Relaxed structures: Pd

Films of Pd with (001) faces were cut to different thicknesses. Each has the bulk's composition, and bare surfaces. The in-plane lattice was held at the bulk's, and all atoms relaxed.

The (001) surface of Pd (Fm-3m), 5.9 Å film, relaxed in r2SCAN (GPAW):
3
Lattice="2.7705 0 0 0 2.7705 0 0 0 16.9136" pbc="T T F"
Pd 1.385 1.385 6.526
Pd 0 0 8.457
Pd 1.385 1.385 10.387

The (001) surface of Pd (Fm-3m), 11.7 Å film, relaxed in r2SCAN (GPAW):
6
Lattice="2.7705 0 0 0 2.7705 0 0 0 22.7841" pbc="T T F"
Pd 1.385 1.385 6.525
Pd 0 0 8.464
Pd 1.385 1.385 10.414
Pd 0 0 12.371
Pd 1.385 1.385 14.32
Pd 0 0 16.259
